Relaxed structures: AuAgSn3

A uniaxial stress strained AuAgSn3 along [100]. Positive strain is tensile. Indices refer to the conventional cell of the ordered crystal (C2). The atoms and the rest of the lattice relaxed, so that the only stress is the imposed one.

AuAgSn3 (C2), unstable to distortion according to a learned potential, relaxed in r2SCAN:
{"group": "C2", "cell": {"a": 11.774, "b": 6.434, "c": 6.301, "beta": 94.09}, "sites": [["Ag", "4c", 0.114, 0.6458, 0.1377], ["Au", "2a", 0, 0.0271, 0], ["Au", "2b", 0, 0.5002, 0.5], ["Sn", "4c", 0.1221, 0.8298, 0.6861], ["Sn", "4c", 0.1367, 0.1909, 0.341], ["Sn", "4c", 0.1577, 0.3198, 0.836]]}

AuAgSn3 (C2), unstable to distortion according to a learned potential, relaxed in PBEsol:
{"group": "C2", "cell": {"a": 11.356, "b": 6.533, "c": 6.235, "beta": 95.9}, "sites": [["Ag", "4c", 0.1168, 0.6599, 0.1585], ["Au", "2a", 0, 0.0318, 0], ["Au", "2b", 0, 0.4891, 0.5], ["Sn", "4c", 0.1202, 0.8232, 0.6972], ["Sn", "4c", 0.1373, 0.171, 0.3656], ["Sn", "4c", 0.1551, 0.3356, 0.8646]]}

AuAgSn3 (C2), +1.5% uniaxial strain along [100], relaxed in r2SCAN:
{"group": "C2", "cell": {"a": 11.945, "b": 6.388, "c": 6.277, "beta": 93.88}, "sites": [["Ag", "4c", 0.1154, 0.6478, 0.1395], ["Au", "2a", 0, 0.0264, 0], ["Au", "2b", 0, 0.5015, 0.5], ["Sn", "4c", 0.1241, 0.8277, 0.6872], ["Sn", "4c", 0.1363, 0.192, 0.3387], ["Sn", "4c", 0.1576, 0.3187, 0.8344]]}

AuAgSn3 (C2), +1.5% uniaxial strain along [100], relaxed in PBEsol:
{"group": "C2", "cell": {"a": 11.526, "b": 6.474, "c": 6.213, "beta": 95.37}, "sites": [["Ag", "4c", 0.1184, 0.6618, 0.1607], ["Au", "2a", 0, 0.0314, 0], ["Au", "2b", 0, 0.4891, 0.5], ["Sn", "4c", 0.1216, 0.8214, 0.6972], ["Sn", "4c", 0.137, 0.1718, 0.3619], ["Sn", "4c", 0.1554, 0.3347, 0.8618]]}

AuAgSn3 (C2), +3% uniaxial strain along [100], relaxed in r2SCAN:
{"group": "C2", "cell": {"a": 12.125, "b": 6.294, "c": 6.252, "beta": 93.33}, "sites": [["Ag", "4c", 0.1301, 0.6688, 0.1728], ["Au", "2a", 0, 0.0247, 0], ["Au", "2b", 0, 0.4893, 0.5], ["Sn", "4c", 0.1263, 0.8165, 0.6943], ["Sn", "4c", 0.1381, 0.1758, 0.344], ["Sn", "4c", 0.1506, 0.3318, 0.8467]]}

AuAgSn3 (C2), +3% uniaxial strain along [100], relaxed in PBEsol:
{"group": "C2", "cell": {"a": 11.697, "b": 6.404, "c": 6.198, "beta": 94.86}, "sites": [["Ag", "4c", 0.1218, 0.665, 0.1668], ["Au", "2a", 0, 0.0298, 0], ["Au", "2b", 0, 0.488, 0.5], ["Sn", "4c", 0.123, 0.8195, 0.6972], ["Sn", "4c", 0.1372, 0.1718, 0.3581], ["Sn", "4c", 0.1547, 0.3349, 0.86]]}

AuAgSn3 (C2), +4.5% uniaxial strain along [100], relaxed in r2SCAN:
{"group": "C2", "cell": {"a": 12.304, "b": 6.154, "c": 6.305, "beta": 92.8}, "sites": [["Ag", "4c", 0.1347, 0.6731, 0.184], ["Au", "2a", 0, 0.018, 0], ["Au", "2b", 0, 0.4875, 0.5], ["Sn", "4c", 0.1279, 0.8158, 0.6953], ["Sn", "4c", 0.1381, 0.1764, 0.3351], ["Sn", "4c", 0.1494, 0.332, 0.8461]]}

AuAgSn3 (C2), +4.5% uniaxial strain along [100], relaxed in PBEsol:
{"group": "C2", "cell": {"a": 11.868, "b": 6.335, "c": 6.169, "beta": 94.64}, "sites": [["Ag", "4c", 0.1313, 0.6759, 0.1881], ["Au", "2a", 0, 0.0261, 0], ["Au", "2b", 0, 0.4825, 0.5], ["Sn", "4c", 0.1242, 0.814, 0.7014], ["Sn", "4c", 0.1388, 0.1661, 0.36], ["Sn", "4c", 0.151, 0.3397, 0.8667]]}

AuAgSn3 (C2), +4.5% uniaxial strain along [100], other dimensions held, relaxed in r2SCAN:
{"group": "C2", "cell": {"a": 12.297, "b": 6.438, "c": 6.301, "beta": 94.37}, "sites": [["Ag", "4c", 0.1163, 0.6472, 0.1393], ["Au", "2a", 0, 0.0219, 0], ["Au", "2b", 0, 0.5071, 0.5], ["Sn", "4c", 0.1254, 0.824, 0.6929], ["Sn", "4c", 0.1346, 0.2023, 0.3333], ["Sn", "4c", 0.156, 0.312, 0.8322]]}

AuAgSn3 (C2), +4.5% uniaxial strain along [100], other dimensions held, relaxed in PBEsol:
{"group": "C2", "cell": {"a": 11.867, "b": 6.533, "c": 6.238, "beta": 96.17}, "sites": [["Ag", "4c", 0.118, 0.6587, 0.1579], ["Au", "2a", 0, 0.0274, 0], ["Au", "2b", 0, 0.4936, 0.5], ["Sn", "4c", 0.1218, 0.8212, 0.6987], ["Sn", "4c", 0.1359, 0.182, 0.3573], ["Sn", "4c", 0.1553, 0.3276, 0.8593]]}
